Relaxed structures: VGeAs

In VGeAs, every As atom was replaced by P, Sb or Bi. Each began in the structure of VGeAs, and the atoms and the lattice relaxed within its symmetry.

VGeAs (I4mm), relaxed in N12 (VASP):
{"group": "I4mm", "cell": {"a": 3.221, "c": 8.106}, "sites": [["As", "2a", 0, 0, 0.3489], ["Ge", "2a", 0, 0, 0.6651], ["V", "2a", 0, 0, 0.9972]]}

VGeAs (I4mm), relaxed in LDA (GPAW):
{"group": "I4mm", "cell": {"a": 3.227, "c": 8.129}, "sites": [["As", "2a", 0, 0, 0.3481], ["Ge", "2a", 0, 0, 0.6644], ["V", "2a", 0, 0, 0.9988]]}

VGeAs (I4mm), relaxed in SCAN (VASP):
{"group": "I4mm", "cell": {"a": 3.254, "c": 8.157}, "sites": [["As", "2a", 0, 0, 0.3486], ["Ge", "2a", 0, 0, 0.6631], ["V", "2a", 0, 0, 0.9996]]}

VGeAs (I4mm), relaxed in HSEsol (our DFT code):
{"group": "I4mm", "cell": {"a": 3.225, "c": 8.049}, "sites": [["As", "2a", 0, 0, 0.3495], ["Ge", "2a", 0, 0, 0.6638], ["V", "2a", 0, 0, 0.998]]}

VGeP (I4mm), relaxed in PBEsol (our DFT code):
{"group": "I4mm", "cell": {"a": 3.139, "c": 8.006}, "sites": [["Ge", "2a", 0, 0, 0.6684], ["P", "2a", 0, 0, 0.3528], ["V", "2a", 0, 0, 0.9901]]}

VGeP (I4mm), relaxed in N12 (VASP):
{"group": "I4mm", "cell": {"a": 3.109, "c": 7.896}, "sites": [["Ge", "2a", 0, 0, 0.6696], ["P", "2a", 0, 0, 0.352], ["V", "2a", 0, 0, 0.9897]]}

VGeP (I4mm), relaxed in LDA (GPAW):
{"group": "I4mm", "cell": {"a": 3.122, "c": 7.946}, "sites": [["Ge", "2a", 0, 0, 0.6683], ["P", "2a", 0, 0, 0.3525], ["V", "2a", 0, 0, 0.9905]]}

VGeP (I4mm), relaxed in SCAN (VASP):
{"group": "I4mm", "cell": {"a": 3.151, "c": 8.003}, "sites": [["Ge", "2a", 0, 0, 0.6673], ["P", "2a", 0, 0, 0.3537], ["V", "2a", 0, 0, 0.9903]]}

VGeP (I4mm), relaxed in HSE06 (our DFT code):
{"group": "I4mm", "cell": {"a": 3.142, "c": 7.948}, "sites": [["Ge", "2a", 0, 0, 0.6671], ["P", "2a", 0, 0, 0.3545], ["V", "2a", 0, 0, 0.9898]]}

VGeP (I4mm), relaxed in HSEsol (our DFT code):
{"group": "I4mm", "cell": {"a": 3.12, "c": 7.864}, "sites": [["Ge", "2a", 0, 0, 0.6672], ["P", "2a", 0, 0, 0.3534], ["V", "2a", 0, 0, 0.9907]]}

VGeSb (I4mm), relaxed in PBEsol (our DFT code):
{"group": "I4mm", "cell": {"a": 3.389, "c": 8.757}, "sites": [["Ge", "2a", 0, 0, 0.6522], ["Sb", "2a", 0, 0, 0.3427], ["V", "2a", 0, 0, 0.0164]]}

VGeSb (I4mm), relaxed in N12 (VASP):
{"group": "I4mm", "cell": {"a": 3.373, "c": 8.636}, "sites": [["Ge", "2a", 0, 0, 0.6537], ["Sb", "2a", 0, 0, 0.3425], ["V", "2a", 0, 0, 0.0151]]}

VGeSb (I4mm), relaxed in LDA (GPAW):
{"group": "I4mm", "cell": {"a": 3.361, "c": 8.672}, "sites": [["Ge", "2a", 0, 0, 0.6523], ["Sb", "2a", 0, 0, 0.3428], ["V", "2a", 0, 0, 0.0162]]}

VGeSb (I4mm), relaxed in SCAN (VASP):
{"group": "I4mm", "cell": {"a": 3.395, "c": 8.736}, "sites": [["Ge", "2a", 0, 0, 0.6519], ["Sb", "2a", 0, 0, 0.3438], ["V", "2a", 0, 0, 0.0156]]}

VGeSb (I4mm), relaxed in HSE06 (our DFT code):
{"group": "I4mm", "cell": {"a": 3.398, "c": 8.66}, "sites": [["Ge", "2a", 0, 0, 0.653], ["Sb", "2a", 0, 0, 0.3443], ["V", "2a", 0, 0, 0.0141]]}

VGeSb (I4mm), relaxed in HSEsol (our DFT code):
{"group": "I4mm", "cell": {"a": 3.369, "c": 8.574}, "sites": [["Ge", "2a", 0, 0, 0.6534], ["Sb", "2a", 0, 0, 0.344], ["V", "2a", 0, 0, 0.0139]]}

VGeBi (I4mm), relaxed in PBEsol (our DFT code):
{"group": "I4mm", "cell": {"a": 3.39, "c": 9.797}, "sites": [["Bi", "2a", 0, 0, 0.3431], ["Ge", "2a", 0, 0, 0.6319], ["V", "2a", 0, 0, 0.0364]]}

VGeBi (I4mm), relaxed in N12 (VASP):
{"group": "I4mm", "cell": {"a": 3.382, "c": 9.793}, "sites": [["Bi", "2a", 0, 0, 0.3425], ["Ge", "2a", 0, 0, 0.6308], ["V", "2a", 0, 0, 0.038]]}

VGeBi (I4mm), relaxed in LDA (GPAW):
{"group": "I4mm", "cell": {"a": 3.365, "c": 9.652}, "sites": [["Bi", "2a", 0, 0, 0.3429], ["Ge", "2a", 0, 0, 0.6325], ["V", "2a", 0, 0, 0.0358]]}

VGeBi (I4mm), relaxed in SCAN (VASP):
{"group": "I4mm", "cell": {"a": 3.395, "c": 9.864}, "sites": [["Bi", "2a", 0, 0, 0.3445], ["Ge", "2a", 0, 0, 0.6291], ["V", "2a", 0, 0, 0.0377]]}

VGeBi (I4mm), relaxed in HSE06 (our DFT code):
{"group": "I4mm", "cell": {"a": 3.391, "c": 9.906}, "sites": [["Bi", "2a", 0, 0, 0.3437], ["Ge", "2a", 0, 0, 0.6287], ["V", "2a", 0, 0, 0.0389]]}

VGeBi (I4mm), relaxed in HSEsol (our DFT code):
{"group": "I4mm", "cell": {"a": 3.371, "c": 9.635}, "sites": [["Bi", "2a", 0, 0, 0.3431], ["Ge", "2a", 0, 0, 0.6319], ["V", "2a", 0, 0, 0.0363]]}

VGeSb (I4mm), held on the lattice of VGeAs, relaxed in r2SCAN (our DFT code):
{"group": "I4mm", "cell": {"a": 3.274, "c": 8.212}, "sites": [["Ge", "2a", 0, 0, 0.6579], ["Sb", "2a", 0, 0, 0.3417], ["V", "2a", 0, 0, 0.0117]]}

VGeSb (I4mm), held on the lattice of VGeAs, relaxed in PBEsol (our DFT code):
{"group": "I4mm", "cell": {"a": 3.249, "c": 8.186}, "sites": [["Ge", "2a", 0, 0, 0.658], ["Sb", "2a", 0, 0, 0.3414], ["V", "2a", 0, 0, 0.0119]]}

VGeSb (I4mm), held on the lattice of VGeAs, relaxed in N12 (VASP):
{"group": "I4mm", "cell": {"a": 3.221, "c": 8.107}, "sites": [["Ge", "2a", 0, 0, 0.6582], ["Sb", "2a", 0, 0, 0.3413], ["V", "2a", 0, 0, 0.0118]]}

VGeSb (I4mm), held on the lattice of VGeAs, relaxed in LDA (GPAW):
{"group": "I4mm", "cell": {"a": 3.227, "c": 8.129}, "sites": [["Ge", "2a", 0, 0, 0.658], ["Sb", "2a", 0, 0, 0.3415], ["V", "2a", 0, 0, 0.0119]]}

VGeSb (I4mm), held on the lattice of VGeAs, relaxed in SCAN (VASP):
{"group": "I4mm", "cell": {"a": 3.254, "c": 8.157}, "sites": [["Ge", "2a", 0, 0, 0.6575], ["Sb", "2a", 0, 0, 0.3417], ["V", "2a", 0, 0, 0.0121]]}

VGeSb (I4mm), held on the lattice of VGeAs, relaxed in HSE06 (our DFT code):
{"group": "I4mm", "cell": {"a": 3.252, "c": 8.127}, "sites": [["Ge", "2a", 0, 0, 0.6581], ["Sb", "2a", 0, 0, 0.3421], ["V", "2a", 0, 0, 0.0111]]}

VGeSb (I4mm), held on the lattice of VGeAs, relaxed in HSEsol (our DFT code):
{"group": "I4mm", "cell": {"a": 3.225, "c": 8.049}, "sites": [["Ge", "2a", 0, 0, 0.6583], ["Sb", "2a", 0, 0, 0.342], ["V", "2a", 0, 0, 0.011]]}
